BaSrMn4O8 (Immm)

The starting structure is that of BaCaGa4O8 (Imm2), with Ga replaced by Mn, and Ca replaced by Sr.

VASP relaxed the atoms and the lattice in PBE+U, with PBE PAW potentials (O, Mn_pv, Sr_sv, Ba_sv_GW), a 520 eV cutoff, Gaussian smearing of 0.05 eV, U = 3.9 eV on Mn d and 6×3×2 k-points along the computed cell's own vectors. r2SCAN was run once at that geometry, with no U, from the same starting spins. The spins are collinear and spin–orbit coupling is left out, so no moment has an orbital part. An atom's moment is the part within a sphere round it, so the atoms' moments needn't add up to the cell's. In a test, such moments on V to Ni lay typically 0.2 to 0.4 μB from measured ordered moments. In a test, a search of spin orders like the one below ended with antiparallel spins for three in four known antiferromagnets, and with parallel ones for seven in eight ferromagnets.

Computing times, on virtual CPUs of a shared server
Method | k-points | Work | Runs | Total CPU time
PBE+U (VASP) | 6×3×2 | 1 cell of 28 atoms, relaxed | 10 | 7.1 h
r2SCAN (VASP) | 6×3×2 | 1 cell of 28 atoms, fixed geometry | 1 | 1.8 h
A total includes any relaxation, mostly from another method's geometry, and further runs for band edges, spin states, other properties or references, whose cells and meshes can differ.

The atoms moved far, or the cell changed much in shape, as it relaxed. So its bonds may not be those of the starting structure. The PBE+U formation energy is against the pure elements, each relaxed by the same method but with no U on Mn. It includes the fitted corrections of Wang et al. (2021) that the Materials Project uses: −0.687 eV for each O and −1.668 eV for each Mn. In a test on known compounds, such values lay typically 0.05 eV per atom from measured enthalpies, and over 0.18 in one case of ten. It doesn't show whether the crystal is stable against other compounds.

The crystal is orthorhombic (Immm). Its 28-atom cell in JSON:
{"lattice_angstrom": [[0.0, 0.0, -3.9473], [8.7817, 0.0, 0.0], [0.0, -11.639, 0.0]], "species": ["O", "O", "O", "O", "O", "O", "O", "O", "O", "O", "O", "O", "O", "O", "O", "O", "Mn", "Mn", "Mn", "Mn", "Mn", "Mn", "Mn", "Mn", "Sr", "Sr", "Ba", "Ba"], "fractional": [[0.9629, 0.223, 0.8248], [0.4629, 0.277, 0.6752], [0.9629, 0.2826, 0.5], [0.4629, 0.2174, 0.0], [0.4629, 0.723, 0.6752], [0.9629, 0.777, 0.8248], [0.9629, 0.0, 0.6316], [0.9629, 0.0, 0.3684], [0.4629, 0.723, 0.3248], [0.9629, 0.777, 0.1752], [0.4629, 0.7826, 0.0], [0.9629, 0.7174, 0.5], [0.9629, 0.223, 0.1752], [0.4629, 0.277, 0.3248], [0.4629, 0.5, 0.1316], [0.4629, 0.5, 0.8684], [0.9629, 0.22, 0.3402], [0.9629, 0.22, 0.6598], [0.4629, 0.28, 0.1598], [0.4629, 0.28, 0.8402], [0.4629, 0.72, 0.8402], [0.4629, 0.72, 0.1598], [0.9629, 0.78, 0.6598], [0.9629, 0.78, 0.3402], [0.4629, 0.0, 0.5], [0.9629, 0.5, 0.0], [0.9629, 0.0, 0.0], [0.4629, 0.5, 0.5]]}

Spin moments in μB, in the same order of atoms:
PBE+U: 0.02 −0.02 0.00 0.00 0.02 −0.02 0.00 0.00 −0.02 0.02 0.00 0.00 −0.02 0.02 0.00 0.00 3.74 −3.74 −3.74 3.74 −3.74 3.74 3.74 −3.74 0.00 0.00 0.00 0.00
r2SCAN: 0.03 −0.03 0.00 0.00 0.03 −0.03 0.00 0.00 −0.03 0.03 0.00 0.00 −0.03 0.03 0.00 0.00 3.55 −3.55 −3.55 3.55 −3.55 3.55 3.55 −3.55 0.00 0.00 0.00 0.00

Net spin moment of the 28-atom cell: PBE+U gives 0.00 μB, r2SCAN gives 0.00 μB
Formation energy: PBE+U gives −2.305 eV/atom
Volume: PBE+U gives 14.41 Å³ per atom

In PBE+U the state given has antiparallel spins that cancel, and a gap at the computed k-points. Its spins started with sizes of 5 μB on Mn. The cell was doubled to hold this order. The crystal was first relaxed from a start with parallel spins, and two other patterns of signs were then tried at that geometry. The lower lay 3 meV per atom of Mn below the first state, so it was relaxed in its turn and is the one given. The first had parallel spins, with a net moment of 32.00 μB for this cell. So small a difference leaves the true order open. The relaxation kept the symmetry of the atoms and their starting spins. Any distortions of under 0.02 Å were then averaged out. The crystal started in the space group Imm2 and ended in Immm. That change may belong to this one state at 0 K, and need not be seen in a sample.